Y3AsP2O12 (C222)

This crystal was modelled from AlPO4 (P6222) by replacing Al by Y, then replacing 33.3% of the P by As in an ordered pattern.

How was it computed?
We optimised the atoms and lattice with plane-wave HSE06 in VASP, keeping the symmetry. For comparison we relaxed it with r2SCAN (VASP) and the machine-learned potential MACE-MPA-0.

Computing times, on virtual CPUs of a shared Intel Xeon server
Method | k-points | One run
HSE06 (VASP) | 3×3×2 | 18 min on 16 CPUs
r2SCAN (VASP) | 4×4×2 | 4.7 min on 4 CPUs
SCAN (VASP) | 4×4×2 | 14 min on 2 CPUs
DD-RSH-CAM (VASP) | 2×2×1 | 5.4 min on 4 CPUs
MACE-MPA-0 | n/a | under 1 s on 1 CPU
One run is the wall time to compute the 18-atom cell from scratch, at fixed geometry with those k-points, plus any analysis of its bands, orbitals and charges, which differs between methods. One run of DD-RSH-CAM (VASP) leaves out the run for its permittivity. Semilocal runs correct the energies, forces and stresses of HSE06 (VASP) for a coarse k-mesh, and a single run's time leaves them out.

A machine-learned potential finds that this structure, once disturbed, distorts and gains at least 7 meV per atom. The formation energy's elemental references include orthorhombic P. The HSE06 k-mesh is coarse, which can put its gap about 0.05 eV off.

What does the calculation predict?
Property | HSE06 | r2SCAN | MACE-MPA-0
Band gap (eV) | 6.03 | 4.89 | n/a
Formation energy (eV/atom) | −2.833 | −2.863 | −2.777
Volume per atom (Å³) | 21.09 | 21.22 | 21.60
Harmonic-mean electron mass (m_e) | n/a | 0.688 | n/a

In HSE06 the gap is nearly direct. The hybrid DD-RSH-CAM in the program VASP disagrees on the band gap, giving 8.99 eV.

What is known of its stability?
At 0 K, MACE-MPA-0 finds it unstable, with imaginary vibration at the zone centre (down to 53i cm⁻¹).

Where are the atoms?
The crystal is orthorhombic (C222). Its primitive cell in extended XYZ format, in Å:
18
Lattice="5.7399 0 0 -2.87 5.0651 0 0 0 13.0591" pbc="T T T"
O -0.228 2.216 2.98
O 3.842 0.955 7.508
O 1.116 3.746 11.837
O 3.097 2.85 2.98
O -0.972 4.11 7.508
O 1.753 1.319 11.837
O 0.972 4.11 5.551
O 3.986 1.319 1.222
O 0.228 2.216 10.079
O 1.898 0.955 5.551
O -1.116 3.746 1.222
O 2.642 2.85 10.079
Y 2.87 0 0
Y 1.435 2.533 4.245
Y -1.435 2.533 8.814
As 2.87 0 6.53
P 1.435 2.533 10.962
P -1.435 2.533 2.097